Computed properties of WNb2Cr2N5 (Imm2)

This crystal was modelled from TaNb2Cr2N5 (Imm2; itself made from NbN by substitution) by replacing Ta by W.

Structure relaxed by PBEsol in our DFT code. Also run on that structure: the hybrid HSE06 (our DFT code) and r2SCAN (VASP). Relaxed separately: the machine-learned potential MACE-MPA-0.

Computing times, on virtual CPUs of a shared Intel Xeon server
Method | k-points | One run
PBEsol (our DFT code) | 10×10×10 | 1.8 min on 2 CPUs
r2SCAN (VASP) | 10×10×10 | not given
TASK (VASP) | 10×10×10 | not given
HSE12 (our DFT code) | 6×6×6 | 2.6 min on 6 CPUs
HSE06 (our DFT code) | 10×10×10 | 3.1 min on 16 CPUs
MACE-MPA-0 | n/a | under 1 s on 1 CPU
PBEsol+DMFT (w2dynamics) | 12×12×12 | not given
One run is the wall time to compute the 10-atom cell from scratch, at fixed geometry with those k-points, plus any analysis of its bands, orbitals and charges, which differs between methods. DMFT's k-points and times are for primitive cells, which can have fewer atoms, and one run covers its bands and all the iterations of its loop.

A machine-learned potential finds that this structure, once disturbed, distorts and gains at least 23 meV per atom. HSE06 tends to make a metal's bands too wide and its moments too large, so a GGA is often nearer to measurement. The density of states is a broadened average over interpolated bands, and can be 20% or more from the value at the Fermi level itself. Bulk WNb2Cr2N5 was computed with parallel spins. At its relaxed geometry under PBEsol, the lower of two antiparallel starts ends about 90 meV per magnetic atom higher, and no other order was tried.

Method | Formation energy (eV/atom) | Spin moment per atom (μB) | Volume per atom (Å³) | Density of states at E_F (states/eV per atom)
PBEsol | −0.722 | 0.45 | 9.61 | 0.41
HSE06 | n/a | 0.45 | n/a | 0.23
MACE-MPA-0 | −0.536 | n/a | 10.03 | n/a
r2SCAN | n/a | 0.48 | n/a | 0.34

It has no band gap in PBEsol, and the states at the Fermi level are mainly Cr d and Nb d. It has none in HSE06 either. Dynamical mean-field theory (PBEsol+DMFT in w2dynamics; U = 5.7 eV and J = 0.7 eV on Cr d; U = 3.1 eV and J = 0.48 eV on Nb d; a static U of 6 eV on N p) describes the paramagnet at 600 K. Such results depend on U and J, and some true Mott insulators stay metals. The paramagnet is a bad metal, in which d electrons of Cr scatter too strongly to form quasiparticles, so it has no mass enhancement. It has unscreened d moments of up to 2.3 μB.

At 0 K, MACE-MPA-0 finds it unstable, with imaginary vibration at the zone centre (down to 65i cm⁻¹).

Orthorhombic, Imm2 (No. 44), with a = 2.991 Å, b = 4.200 Å, c = 15.304 Å
N 2a (0, 0, 0.0127), 2a (0, 0, 0.5968), 2a (0, 0, 0.1988), 2a (0, 0, 0.8077), 2a (0, 0, 0.3838)
Cr 2b (1/2, 0, 0.2918), 2b (1/2, 0, 0.1072)
Nb 2b (0, 1/2, 0.2003), 2b (1/2, 0, 0.4920)
W 2b (0, 1/2, 0.4091)